Relaxed structures: Pb3Cl4Br2

In Pb3Cl4Br2, every Cl atom was replaced by H, F or I. Each began in the structure of Pb3Cl4Br2, and the atoms and the lattice relaxed within its symmetry.

Pb3Cl4Br2 (P-3m1), relaxed in HSE06 (VASP):
{"group": "P-3m1", "cell": {"a": 5.012, "c": 12.605}, "sites": [["Br", "2d", "1/3", "2/3", 0.5901], ["Cl", "2c", 0, 0, 0.237], ["Cl", "2d", "1/3", "2/3", 0.0792], ["Pb", "1a", 0, 0, 0], ["Pb", "2d", "1/3", "2/3", 0.3169]]}

Pb3Cl4Br2 (P-3m1), relaxed in PBEsol (GPAW):
{"group": "P-3m1", "cell": {"a": 4.952, "c": 12.338}, "sites": [["Br", "2d", "1/3", "2/3", 0.5875], ["Cl", "2c", 0, 0, 0.2392], ["Cl", "2d", "1/3", "2/3", 0.0788], ["Pb", "1a", 0, 0, 0], ["Pb", "2d", "1/3", "2/3", 0.3188]]}

Pb3Cl4Br2 (P-3m1), relaxed in r2SCAN (VASP):
{"group": "P-3m1", "cell": {"a": 5.0, "c": 12.598}, "sites": [["Br", "2d", "1/3", "2/3", 0.5895], ["Cl", "2c", 0, 0, 0.2369], ["Cl", "2d", "1/3", "2/3", 0.0791], ["Pb", "1a", 0, 0, 0], ["Pb", "2d", "1/3", "2/3", 0.3169]]}

Pb3Cl4Br2 (P-3m1), relaxed in LDA (SIESTA):
{"group": "P-3m1", "cell": {"a": 4.888, "c": 12.11}, "sites": [["Br", "2d", "1/3", "2/3", 0.5848], ["Cl", "2c", 0, 0, 0.2413], ["Cl", "2d", "1/3", "2/3", 0.0778], ["Pb", "1a", 0, 0, 0], ["Pb", "2d", "1/3", "2/3", 0.32]]}

Pb3H4Br2 (P-3m1), unstable to distortion according to a learned potential, relaxed in PBEsol (GPAW):
{"group": "P-3m1", "cell": {"a": 4.072, "c": 13.25}, "sites": [["Br", "2d", "1/3", "2/3", 0.6246], ["H", "2c", 0, 0, 0.182], ["H", "2d", "1/3", "2/3", 0.0532], ["Pb", "1a", 0, 0, 0], ["Pb", "2d", "1/3", "2/3", 0.2391]]}

Pb3H4Br2 (P-3m1), unstable to distortion according to a learned potential, relaxed in r2SCAN (VASP):
{"group": "P-3m1", "cell": {"a": 4.123, "c": 13.396}, "sites": [["Br", "2d", "1/3", "2/3", 0.6239], ["H", "2c", 0, 0, 0.1824], ["H", "2d", "1/3", "2/3", 0.0547], ["Pb", "1a", 0, 0, 0], ["Pb", "2d", "1/3", "2/3", 0.2406]]}

Pb3H4Br2 (P-3m1), unstable to distortion according to a learned potential, relaxed in LDA (SIESTA):
{"group": "P-3m1", "cell": {"a": 4.037, "c": 12.682}, "sites": [["Br", "2d", "1/3", "2/3", 0.6071], ["H", "2c", 0, 0, 0.1898], ["H", "2d", "1/3", "2/3", 0.0557], ["Pb", "1a", 0, 0, 0], ["Pb", "2d", "1/3", "2/3", 0.249]]}

Pb3F4Br2 (P-3m1), relaxed in PBEsol (GPAW):
{"group": "P-3m1", "cell": {"a": 4.203, "c": 13.55}, "sites": [["Br", "2d", "1/3", "2/3", 0.6193], ["F", "2c", 0, 0, 0.1877], ["F", "2d", "1/3", "2/3", 0.0612], ["Pb", "1a", 0, 0, 0], ["Pb", "2d", "1/3", "2/3", 0.2505]]}

Pb3F4Br2 (P-3m1), relaxed in r2SCAN (VASP):
{"group": "P-3m1", "cell": {"a": 4.238, "c": 13.604}, "sites": [["Br", "2d", "1/3", "2/3", 0.6195], ["F", "2c", 0, 0, 0.1875], ["F", "2d", "1/3", "2/3", 0.0607], ["Pb", "1a", 0, 0, 0], ["Pb", "2d", "1/3", "2/3", 0.2501]]}

Pb3F4Br2 (P-3m1), relaxed in LDA (SIESTA):
{"group": "P-3m1", "cell": {"a": 4.115, "c": 13.019}, "sites": [["Br", "2d", "1/3", "2/3", 0.604], ["F", "2c", 0, 0, 0.1924], ["F", "2d", "1/3", "2/3", 0.0633], ["Pb", "1a", 0, 0, 0], ["Pb", "2d", "1/3", "2/3", 0.2575]]}
